Relaxed structures: Nb3N2

In Nb3N2, every Nb atom was replaced by V, Ta or W. Each began in the structure of Nb3N2, and the atoms and the lattice relaxed within its symmetry.

Nb3N2 (R-3c), relaxed in vdW-DF3-opt2 (Quantum ESPRESSO):
{"group": "R-3c", "cell": {"a": 5.252, "c": 15.52}, "sites": [["N", "12c", 0, 0, 0.1607], ["Nb", "18e", 0, 0.3263, 0.75]]}

Nb3N2 (R-3c), relaxed in LDA (VASP):
{"group": "R-3c", "cell": {"a": 5.236, "c": 15.448}, "sites": [["N", "12c", 0, 0, 0.1607], ["Nb", "18e", 0, 0.3261, 0.25]]}

Nb3N2 (R-3c), relaxed in rSCAN (VASP):
{"group": "R-3c", "cell": {"a": 5.253, "c": 15.538}, "sites": [["N", "12c", 0, 0, 0.1604], ["Nb", "18e", 0, 0.3262, 0.25]]}

Nb3N2 (R-3c), relaxed in HSE06 (our DFT code):
{"group": "R-3c", "cell": {"a": 5.228, "c": 15.458}, "sites": [["N", "12c", 0, 0, 0.1602], ["Nb", "18e", 0, 0.3257, 0.25]]}

Nb3N2 (R-3c), relaxed in HISS+SOC (our DFT code):
{"group": "R-3c", "cell": {"a": 5.216, "c": 15.422}, "sites": [["N", "12c", 0, 0, 0.1603], ["Nb", "18e", 0, 0.3261, 0.75]]}

V3N2 (R-3c), relaxed in LDA (VASP):
{"group": "R-3c", "cell": {"a": 4.815, "c": 14.074}, "sites": [["N", "12c", 0, 0, 0.1586], ["V", "18e", 0, 0.3217, 0.75]]}

V3N2 (R-3c), relaxed in rSCAN (VASP):
{"group": "R-3c", "cell": {"a": 4.858, "c": 14.256}, "sites": [["N", "12c", 0, 0, 0.1584], ["V", "18e", 0, 0.3228, 0.25]]}

V3N2 (R-3c), relaxed in HSE06 (our DFT code):
{"group": "R-3c", "cell": {"a": 4.811, "c": 14.201}, "sites": [["N", "12c", 0, 0, 0.1579], ["V", "18e", 0, 0.3219, 0.75]]}

V3N2 (R-3c), relaxed in HISS+SOC (our DFT code):
{"group": "R-3c", "cell": {"a": 4.799, "c": 14.084}, "sites": [["N", "12c", 0, 0, 0.1577], ["V", "18e", 0, 0.3237, 0.25]]}

Ta3N2 (R-3c), relaxed in PBEsol (our DFT code) (doubtful: two programs disagree under PBEsol):
{"group": "R-3c", "cell": {"a": 5.214, "c": 15.417}, "sites": [["N", "12c", 0, 0, 0.1616], ["Ta", "18e", 0, 0.3286, 0.25]]}

Ta3N2 (R-3c), relaxed in vdW-DF3-opt2 (Quantum ESPRESSO):
{"group": "R-3c", "cell": {"a": 5.234, "c": 15.513}, "sites": [["N", "12c", 0, 0, 0.1617], ["Ta", "18e", 0, 0.3292, 0.75]]}

Ta3N2 (R-3c), relaxed in LDA (VASP):
{"group": "R-3c", "cell": {"a": 5.193, "c": 15.357}, "sites": [["N", "12c", 0, 0, 0.1616], ["Ta", "18e", 0, 0.3285, 0.75]]}

Ta3N2 (R-3c), relaxed in rSCAN (VASP):
{"group": "R-3c", "cell": {"a": 5.236, "c": 15.527}, "sites": [["N", "12c", 0, 0, 0.1615], ["Ta", "18e", 0, 0.3292, 0.75]]}

Ta3N2 (R-3c), relaxed in HSE06 (our DFT code):
{"group": "R-3c", "cell": {"a": 5.223, "c": 15.46}, "sites": [["N", "12c", 0, 0, 0.1612], ["Ta", "18e", 0, 0.3284, 0.25]]}

Ta3N2 (R-3c), relaxed in HISS+SOC (our DFT code):
{"group": "R-3c", "cell": {"a": 5.207, "c": 15.408}, "sites": [["N", "12c", 0, 0, 0.1614], ["Ta", "18e", 0, 0.3288, 0.25]]}

W3N2 (R-3c), relaxed in r2SCAN (our DFT code) (doubtful: two programs disagree under PBEsol):
{"group": "R-3c", "cell": {"a": 5.004, "c": 15.782}, "sites": [["N", "12c", 0, 0, 0.1644], ["W", "18e", 0, 0.3404, 0.75]]}

W3N2 (R-3c), relaxed in PBEsol (our DFT code) (doubtful: two programs disagree under PBEsol):
{"group": "R-3c", "cell": {"a": 4.998, "c": 15.615}, "sites": [["N", "12c", 0, 0, 0.1641], ["W", "18e", 0, 0.3381, 0.75]]}

W3N2 (R-3c), relaxed in LDA (VASP):
{"group": "R-3c", "cell": {"a": 4.978, "c": 15.579}, "sites": [["N", "12c", 0, 0, 0.1642], ["W", "18e", 0, 0.3378, 0.25]]}

W3N2 (R-3c), relaxed in rSCAN (VASP):
{"group": "R-3c", "cell": {"a": 5.009, "c": 15.809}, "sites": [["N", "12c", 0, 0, 0.1645], ["W", "18e", 0, 0.3404, 0.75]]}

W3N2 (R-3c), relaxed in HSE06 (our DFT code):
{"group": "R-3c", "cell": {"a": 4.984, "c": 15.69}, "sites": [["N", "12c", 0, 0, 0.1644], ["W", "18e", 0, 0.3395, 0.75]]}

W3N2 (R-3c), relaxed in HISS+SOC (our DFT code):
{"group": "R-3c", "cell": {"a": 4.964, "c": 15.652}, "sites": [["N", "12c", 0, 0, 0.1647], ["W", "18e", 0, 0.3407, 0.75]]}

V3N2 (R-3c), held on the lattice of Nb3N2, relaxed in r2SCAN (our DFT code):
{"group": "R-3c", "cell": {"a": 5.261, "c": 15.553}, "sites": [["N", "12c", 0, 0, 0.1574], ["V", "18e", 0, 0.3117, 0.75]]}

V3N2 (R-3c), held on the lattice of Nb3N2, relaxed in PBEsol (our DFT code):
{"group": "R-3c", "cell": {"a": 5.231, "c": 15.424}, "sites": [["N", "12c", 0, 0, 0.1579], ["V", "18e", 0, 0.3105, 0.25]]}

V3N2 (R-3c), held on the lattice of Nb3N2, relaxed in LDA (VASP):
{"group": "R-3c", "cell": {"a": 5.236, "c": 15.448}, "sites": [["N", "12c", 0, 0, 0.158], ["V", "18e", 0, 0.3083, 0.25]]}

V3N2 (R-3c), held on the lattice of Nb3N2, relaxed in rSCAN (VASP):
{"group": "R-3c", "cell": {"a": 5.253, "c": 15.538}, "sites": [["N", "12c", 0, 0, 0.1573], ["V", "18e", 0, 0.3116, 0.25]]}

V3N2 (R-3c), held on the lattice of Nb3N2, relaxed in HSE06 (our DFT code):
{"group": "R-3c", "cell": {"a": 5.229, "c": 15.458}, "sites": [["N", "12c", 0, 0, 0.157], ["V", "18e", 0, 0.3073, 0.75]]}

V3N2 (R-3c), held on the lattice of Nb3N2, relaxed in HISS+SOC (our DFT code):
{"group": "R-3c", "cell": {"a": 5.216, "c": 15.421}, "sites": [["N", "12c", 0, 0, 0.1602], ["V", "18e", 0, 0.3186, 0.75]]}
